Crystal record: Y3Rh2CuIn3 (P-62m)

Y3Rh2CuIn3 was modelled from Y3Rh2PdIn3 (P-62m) by replacing Pd by Cu.

How was it computed?
r2SCAN: meta-GGA DFT (VASP), gave the structure
PBEsol: plane-wave DFT (VASP), relaxed for itself
PET-OMAD-S: machine-learned potential, relaxed for itself

Computing times, on virtual CPUs of a shared Intel Xeon server
Method | k-points | One run
r2SCAN (VASP) | 5×5×8 | not given
r2SCAN (GPAW) | 5×5×8 | 8.4 min on 8 CPUs
PBEsol (VASP) | 5×5×8 | not given
v2-sregTM (VASP) | 5×5×8 | not given
PET-OMAD-S | n/a | under 1 s on 1 CPU
One run is the wall time to compute the 9-atom cell from scratch, at fixed geometry with those k-points, plus any analysis of its bands, orbitals and charges, which differs between methods.

The density of states is a broadened average over interpolated bands, and can be 20% or more from the value at the Fermi level itself.

Where are the atoms?
The crystal is hexagonal (P-62m). Its primitive cell in POSCAR format:
Y3Rh2CuIn3
1.0
7.5973 0 0
-3.7986 6.5794 0
0 0 3.7716
Y Rh Cu In
3 2 1 3
Direct
0.4131 0 0
0.5869 0.5869 0
0 0.4131 0
0.3333 0.6667 0.5
0.6667 0.3333 0.5
0 0 0
0.7462 0 0.5
0.2538 0.2538 0.5
0 0.7462 0.5

What does the calculation predict?
Method | Formation energy (eV/atom) | Volume per atom (Å³) | Bulk modulus (GPa) | Density of states at E_F (states/eV per atom)
r2SCAN | −0.751 | 20.95 | n/a | 0.54
PBEsol | −0.677 | 20.33 | n/a | 0.58
PET-OMAD-S | −0.686 | 20.33 | 93 | n/a

It has no band gap in r2SCAN.

What is known of its stability?
At 0 K, PET-OMAD-S finds no imaginary vibration in a supercell of 18 atoms.